Fe3CoMn2 (P3m1)

Fe3CoMn2 was derived from Fe3CoNi2 (P3m1; itself made from Ni by substitution) by replacing Ni by Mn.

Structure relaxed by PBEsol in the program VASP. Also run on that structure: MS2 (VASP). Relaxed separately: the machine-learned potential PET-OMat-S.

Computing times, on virtual CPUs of a shared server
Method | k-points | One run
PBEsol (VASP) | 19×19×3 | 60 s on 4 CPUs
MS2 (VASP) | 19×19×3 | 11 min on 2 CPUs
PET-OMat-S | n/a | under 1 s on 1 CPU
One run is the wall time to compute the 6-atom cell from scratch, at fixed geometry with those k-points, plus any analysis of its bands, orbitals and charges, which differs between methods.

The properties listed below are for a state with no moment on Co, Fe or Mn. The formation energy's elemental references include antiferromagnetic fcc Mn. The density of states is a broadened average over interpolated bands, and can be 20% or more from the value at the Fermi level itself.

The crystal is trigonal (P3m1). Its primitive cell in extended XYZ format, in Å:
6
Lattice="2.4355 0 0 -1.2177 2.1092 0 0 0 11.6489" pbc="T T T"
Fe 0 1.406 0.95
Fe 1.218 0.703 6.791
Fe 1.218 0.703 10.696
Co 0 1.406 8.744
Mn 1.218 0.703 2.872
Mn 0 1.406 4.893

Property | PBEsol | PET-OMat-S | MS2
Formation energy (eV/atom) | −0.013 | 0.039 | n/a
Volume per atom (Å³) | 9.97 | 10.32 | n/a
Bulk modulus (GPa) | n/a | 167 | n/a
Density of states at E_F (states/eV per atom) | 1.33 | n/a | 1.19

It has no band gap in PBEsol, and the states at the Fermi level are mainly Fe d, Mn d and Co d.

At 0 K, PET-OMat-S finds no imaginary vibration at the zone centre.